Computed properties of ZrGe5Ta2C2 (I4/mmm)

This crystal was modelled from Ti3TaN (Pm-3m) by replacing N by C, then replacing Ti by Zr, then replacing 83.3% of the Zr by Ge in an ordered pattern.

Structure relaxed by r2SCAN in a DFT program. Relaxed separately: the hybrid HSE06, PBEsol and the machine-learned potential PET-MAD-S 1.6.

Computing times, on virtual CPUs of a shared Intel Xeon server
Method | k-points | One run
r2SCAN | 7×7×7 | 1.8 min on 1 CPU
PBEsol | 7×7×7 | 68 s on 1 CPU
r2SCAN+SOC | 7×7×7 | 2 min on 2 CPUs
HISS | 7×7×7 | 92 s on 8 CPUs
HSE06 | 7×7×7 | 96 s on 8 CPUs
PET-MAD-S 1.6 | n/a | under 1 s on 1 CPU
One run is the wall time to compute the 10-atom cell from scratch, at fixed geometry with those k-points, plus any analysis of its bands, orbitals and charges, which differs between methods.

A machine-learned potential finds that this structure, once disturbed, distorts and gains at least 577 meV per atom. The formation energy's elemental references include diamond-cubic C. HSE06 tends to make a metal's bands too wide and its moments too large, so a GGA is often nearer to measurement. The density of states is a broadened average over interpolated bands, and can be 20% or more from the value at the Fermi level itself.

The crystal is tetragonal (I4/mmm). Its primitive cell in extended XYZ format, in Å:
10
Lattice="4.4986 0 3.9136 0 4.4986 3.9136 0 -4.4986 3.9136" pbc="T T T"
C 2.249 -2.249 5.701
C 2.249 2.249 6.04
Ge 0 2.249 1.957
Ge 0 -2.249 1.957
Ge 2.249 0 1.957
Ge 2.249 0 5.87
Ge 2.249 -2.249 3.914
Zr 2.249 2.249 3.914
Ta 0 0 0
Ta 0 0 3.914

Property | Method and value
Formation energy (eV/atom) | r2SCAN gives 0.858, HSE06 gives 0.859, PBEsol gives 0.732, PET-MAD-S 1.6 gives 0.783
Volume per atom (Å³) | r2SCAN gives 15.84, HSE06 gives 15.72, PBEsol gives 15.52, PET-MAD-S 1.6 gives 15.82
Density of states within 0.4 eV of E_F (states/eV per atom) | r2SCAN gives 0.68, HSE06 gives 0.58, PBEsol gives 0.71

It has no band gap in r2SCAN. It has none in HISS or HSE06 either.

At 0 K, r2SCAN finds it unstable, with imaginary vibration at the zone centre (down to 327i cm⁻¹). In r2SCAN it is unstable against its elements.